Crystal record: Ga2CS (P3m1)

Ga2CS was modelled from Al2CS (P3m1; itself made from InN by substitution) by replacing Al by Ga.

Method
LDA: plane-wave DFT (VASP), gave the structure
G0W0@PBE: many-body GW (ABINIT), at the LDA geometry
PET-OMAD-S: machine-learned potential, relaxed for itself
rSCAN: meta-GGA DFT (GPAW), relaxed for itself

Computing times, on virtual CPUs of a shared server
Method | k-points | One run
LDA (VASP) | 10×10×5 | not given
rSCAN (GPAW) | 10×10×5 | 74 s on 2 CPUs
HSE06 (VASP) | 6×6×3 | not given
G0W0@PBE (ABINIT) | 5×5×2 | not given
PET-OMAD-S | n/a | under 1 s on 1 CPU
One run is the wall time to compute the 4-atom cell from scratch, at fixed geometry with those k-points, plus any analysis of its bands, orbitals and charges, which differs between methods.

The G0W0@PBE k-mesh misses a band edge, which was reached by a step of 0.33 eV along the LDA bands. The formation energy's elemental references include diamond-cubic C and the S8 molecule. In LDA, the conduction edge lies off the points of symmetry and was only roughly located, which at times puts the electron mass 10% or more off.

Structure
Trigonal, P3m1 (No. 156), with a = 3.435 Å, c = 6.036 Å
C 1b (1/3, 2/3, 0.884)
Ga 1b (1/3, 2/3, 0.565), 1a (0, 0, 0.943)
S 1a (0, 0, 0.368)

Properties
Property | Method and value
Band gap (eV) | LDA gives 1.08, G0W0@PBE gives 1.91, rSCAN gives 1.52
Formation energy (eV/atom) | LDA gives −0.093, PET-OMAD-S gives −0.063, rSCAN gives −0.151
Volume per atom (Å³) | LDA gives 15.42, PET-OMAD-S gives 15.81, rSCAN gives 16.27
Mean static permittivity | LDA gives 12.5
Bulk modulus (GPa) | LDA gives 100, PET-OMAD-S gives 90
Harmonic-mean electron mass (m_e) | LDA gives 0.383, rSCAN gives 0.393
Harmonic-mean hole mass (m_e) | LDA gives 0.36, rSCAN gives 0.34
Long-wavelength refractive index | LDA gives 2.86
Shear modulus (GPa) | LDA gives 61, PET-OMAD-S gives 56
Debye temperature from elasticity (K) | LDA gives 466, PET-OMAD-S gives 448

In LDA the gap is indirect; the valence edge is mainly C p and Ga p; the conduction edge is mainly Ga p and Ga s.

Stability
At 0 K, LDA finds no imaginary vibration at the zone centre.